Co3PdSiGe (Pm)

Co3PdSiGe was built from Co3NiSiGe (Pm; itself made from Co2Si by substitution) by replacing Ni by Pd.

PBE: plane-wave DFT, gave the structure
SevenNet-0: machine-learned potential, relaxed for itself
r2SCAN: meta-GGA DFT, at the PBE geometry

Computing times, on virtual CPUs of a shared Intel Xeon (Granite Rapids) server
Method | k-points | One run
PBE | 7×9×5 | 1.9 min on 16 CPUs
r2SCAN | 7×9×5 | 5.1 min on 6 CPUs
SevenNet-0 | n/a | under 1 s on 1 CPU
One run is the wall time to compute the 12-atom cell from scratch, at fixed geometry with those k-points, plus any analysis of its bands, orbitals and charges, which differs between methods.

The density of states is a broadened average over interpolated bands, and can be 20% or more from the value at the Fermi level itself. Bulk Co3PdSiGe was computed with parallel spins. At its relaxed geometry under PBE, one antiparallel start ends within 15 meV per magnetic atom, so the true order is left open.

The crystal is monoclinic (Pm). Its primitive cell in extended XYZ format, in Å:
12
Lattice="-0.0258 5.2056 0 0 0 -3.8075 -7.3611 -0.0504 0" pbc="T T T"
Si -0.826 1.082 0
Si -6.557 4.27 -1.904
Co -4.181 4.29 -1.904
Co -3.142 0.818 0
Co -6.956 1.585 -1.904
Co -2.147 2.335 -1.904
Co -5.806 0.169 0
Co -1.601 5.063 -1.904
Pd -0.48 3.509 0
Pd -5.258 2.765 0
Ge -2.912 3.685 0
Ge -4.458 1.361 -1.904

At 0 K, SevenNet-0 finds no imaginary vibration in a supercell of 48 atoms.

Property | PBE | SevenNet-0 | r2SCAN
Formation energy (eV/atom) | −0.268 | −0.335 | n/a
Spin moment per atom (μB) | 0.31 | n/a | 0.46
Volume per atom (Å³) | 12.16 | 12.23 | n/a
Bulk modulus (GPa) | n/a | 175 | n/a
Density of states within 0.4 eV of E_F (states/eV per atom) | 0.83 | n/a | 0.57

It has no band gap in PBE, and the states at the Fermi level are mainly Co d.